Relaxed structures: Ni16CrIn15

A second Cr atom was put on In sites at different distances from the first, in Cr-doped NiIn. All runs used one cell of 32 atoms, in which the atoms and the lattice relaxed.

Ni16CrIn15 (Fm-3m), spin-polarized, relaxed in r2SCAN:
{"group": "Fm-3m", "cell": {"a": 12.415}, "sites": [["Cr", "4a", 0, 0, 0], ["In", "4b", 0, 0, 0.5], ["In", "8c", 0.25, 0.25, 0.25], ["In", "24d", 0, 0.25, 0.25], ["In", "24e", 0, 0, 0.2449], ["Ni", "32f", 0.1243, 0.1243, 0.3757], ["Ni", "32f", 0.1246, 0.1246, 0.1246]]}

Ni16CrIn15 (Fm-3m), spin-polarized, relaxed in PBEsol:
{"group": "Fm-3m", "cell": {"a": 12.351}, "sites": [["Cr", "4a", 0, 0, 0], ["In", "4b", 0, 0, 0.5], ["In", "8c", 0.25, 0.25, 0.25], ["In", "24d", 0, 0.25, 0.25], ["In", "24e", 0, 0, 0.2454], ["Ni", "32f", 0.1231, 0.1231, 0.1231], ["Ni", "32f", 0.1243, 0.1243, 0.3757]]}

Ni8CrIn7 (I4/mmm), close pair, spin-polarized, relaxed in r2SCAN:
{"group": "I4/mmm", "cell": {"a": 8.708, "c": 12.489}, "sites": [["Cr", "4e", 0, 0, 0.1281], ["In", "4e", 0, 0, 0.369], ["In", "8g", 0, 0.5, 0.1217], ["In", "16m", 0.2441, 0.2441, 0.1252], ["Ni", "8i", 0, 0.234, 0], ["Ni", "8j", 0, 0.2445, 0.5], ["Ni", "16n", 0, 0.2533, 0.2524]]}

Ni8CrIn7 (I4/mmm), close pair, spin-polarized, relaxed in PBEsol:
{"group": "I4/mmm", "cell": {"a": 8.667, "c": 12.388}, "sites": [["Cr", "4e", 0, 0, 0.3729], ["In", "4e", 0, 0, 0.1307], ["In", "8g", 0, 0.5, 0.1221], ["In", "16m", 0.2446, 0.2446, 0.375], ["Ni", "8i", 0, 0.2443, 0], ["Ni", "8j", 0, 0.228, 0.5], ["Ni", "16n", 0, 0.2498, 0.2493]]}

Ni8CrIn7 (Cmmm), middle pair, spin-polarized, relaxed in r2SCAN:
{"group": "Cmmm", "cell": {"a": 8.756, "b": 12.403, "c": 4.36}, "sites": [["Cr", "2c", 0, 0.5, 0.5], ["In", "2d", 0, 0, 0.5], ["In", "4e", 0.25, 0.25, 0], ["In", "4g", 0.2401, 0.5, 0], ["In", "4j", 0, 0.2549, 0.5], ["Ni", "4i", 0, 0.1239, 0], ["Ni", "4i", 0, 0.3755, 0], ["Ni", "8q", 0.2499, 0.1236, 0.5]]}

Ni8CrIn7 (Cmmm), middle pair, spin-polarized, relaxed in PBEsol:
{"group": "Cmmm", "cell": {"a": 8.702, "b": 12.351, "c": 4.328}, "sites": [["Cr", "2c", 0, 0.5, 0.5], ["In", "2d", 0, 0, 0.5], ["In", "4e", 0.25, 0.25, 0], ["In", "4g", 0.2408, 0.5, 0], ["In", "4j", 0, 0.2547, 0.5], ["Ni", "4i", 0, 0.1239, 0], ["Ni", "4i", 0, 0.3778, 0], ["Ni", "8q", 0.2475, 0.3779, 0.5]]}

Ni8CrIn7 (Fd-3m), far pair, spin-polarized, relaxed in r2SCAN:
{"group": "Fd-3m", "origin": 2, "cell": {"a": 12.376}, "sites": [["Cr", "8a", 0.125, 0.125, 0.125], ["In", "8b", 0.125, 0.125, 0.625], ["In", "48f", 0.1198, 0.375, 0.375], ["Ni", "16c", 0, 0, 0], ["Ni", "16d", 0, 0, 0.5], ["Ni", "32e", 0.0006, 0.0006, 0.7494]]}

Ni8CrIn7 (Fd-3m), far pair, spin-polarized, relaxed in PBEsol:
{"group": "Fd-3m", "origin": 2, "cell": {"a": 12.305}, "sites": [["Cr", "8a", 0.125, 0.125, 0.125], ["In", "8b", 0.125, 0.125, 0.625], ["In", "48f", 0.1198, 0.375, 0.375], ["Ni", "16c", 0, 0, 0], ["Ni", "16d", 0, 0, 0.5], ["Ni", "32e", 0.0004, 0.0004, 0.2496]]}
